TiHf3Se4Te4 (P3m1)

This crystal was modelled from SnPt3Se4Te4 (P3m1; itself made from PtSe2 by substitution) by replacing Sn by Ti, then replacing Pt by Hf.

Method
PBE+D3(BJ): plane-wave DFT (GPAW), gave the structure
r2SCAN: meta-GGA DFT (VASP), at the PBE+D3(BJ) geometry

Computing times, on virtual CPUs of a shared server
Method | k-points | One run
PBE+D3(BJ) (GPAW) | 9×9×2 | 2.8 min on 8 CPUs
r2SCAN (VASP) | 9×9×2 | not given
One run is the wall time to compute the 12-atom cell from scratch, at fixed geometry with those k-points, plus any analysis of its bands, orbitals and charges, which differs between methods.

The cell's proportions changed by 23% as it relaxed. The density of states is a broadened average over interpolated bands, and can be 20% or more from the value at the Fermi level itself.

Structure
The crystal is trigonal (P3m1). Its primitive cell in POSCAR format:
TiHf3Se4Te4
1.0
1.8723 -3.2429 0
1.8723 3.2429 0
0 0 25.2016
Se Ti Te Hf
4 1 4 3
Direct
0.6667 0.3333 0.3172
0.3333 0.6667 0.6854
0.6667 0.3333 0.5707
0.6667 0.3333 0.8107
0 0 0.9955
0.3333 0.6667 0.1811
0.6667 0.3333 0.0635
0.3333 0.6667 0.4348
0.3333 0.6667 0.9273
0 0 0.256
0 0 0.5099
0 0 0.7479

Properties
Property | Method and value
Formation energy (eV/atom) | PBE+D3(BJ) gives −1.040
Volume per atom (Å³) | PBE+D3(BJ) gives 25.50
Density of states within 0.4 eV of E_F (states/eV per atom) | PBE+D3(BJ) gives 0.29, r2SCAN gives 0.23

It has no band gap in PBE+D3(BJ), and the states at the Fermi level are mainly Hf d, Ti d and Te p.